Ta2NbCo8Al (P3m1)

The starting structure is that of Ta3Mn8Al (P3m1), with Mn replaced by Co, and the Ta on one of its sites replaced by Nb.

Method
VASP relaxed the atoms and the lattice in PBE, with PBE PAW potentials (Al, Co, Nb_pv, Ta_pv), a 520 eV cutoff, Gaussian smearing of 0.1 eV and 7×7×4 k-points along the computed cell's own vectors. The spins are collinear and spin–orbit coupling is left out, so no moment has an orbital part. An atom's moment is the part within a sphere round it, so the atoms' moments needn't add up to the cell's. In a test, such moments on V to Ni lay typically 0.2 to 0.4 μB from measured ordered moments. In a test, a search of spin orders like the one below ended with antiparallel spins for three in four known antiferromagnets, and with parallel ones for seven in eight ferromagnets.

Computing times, on virtual CPUs of a shared Intel Xeon server
Method | k-points | Work | Runs | Total CPU time
PBE (VASP) | 7×7×4 | 1 cell of 12 atoms, relaxed | 6 | 18 h
A total includes any relaxation, mostly from another method's geometry, and further runs for band edges, spin states, other properties or references, whose cells and meshes can differ.

The PBE formation energy is against the pure elements, each relaxed by the same method, and has no fitted corrections. In a test on known compounds, such values lay typically 0.05 eV per atom from measured enthalpies, and over 0.18 in one case of ten. It doesn't show whether the crystal is stable against other compounds.

Results
Property | Method and value
Net spin moment of the 12-atom cell | PBE gives 2.95 μB
Formation energy | PBE gives −0.228 eV/atom
Volume | PBE gives 12.45 Å³ per atom

In PBE the state given has parallel spins, and no gap or one of under 0.1 eV. Its spins started with sizes of 2.5 μB on Co. The crystal was first relaxed from a start with parallel spins, and two other patterns of signs were then tried at that geometry. The first state is the one given. The nearest other had antiparallel spins that cancel, and lay within 1 meV per atom of Co of it, above or below. So small a difference leaves the true order open. The relaxation kept the symmetry of the atoms and their starting spins. Any distortions of under 0.02 Å were then averaged out.

Structure
The crystal is trigonal, P3m1 (No. 156), with a = 4.736 Å, c = 7.693 Å. These and the sites are of the conventional cell, and the computed one has 12 atoms.

Element | Site | Position | Spin moment in PBE (μB)
Al | 1a | 0, 0, 0.4460 | 0.00
Co | 1c | 2/3, 1/3, 0.4973 | 0.63
Co | 1c | 2/3, 1/3, 0.9946 | 0.49
Co | 3d | 0.0040, 0.5020, 0.2496 | 0.33
Co | 3d | 0.3275, 0.1638, 0.7478 | 0.42
Nb | 1a | 0, 0, 0.0822 | −0.11
Ta | 1b | 1/3, 2/3, 0.5582 | −0.11
Ta | 1b | 1/3, 2/3, 0.9295 | −0.09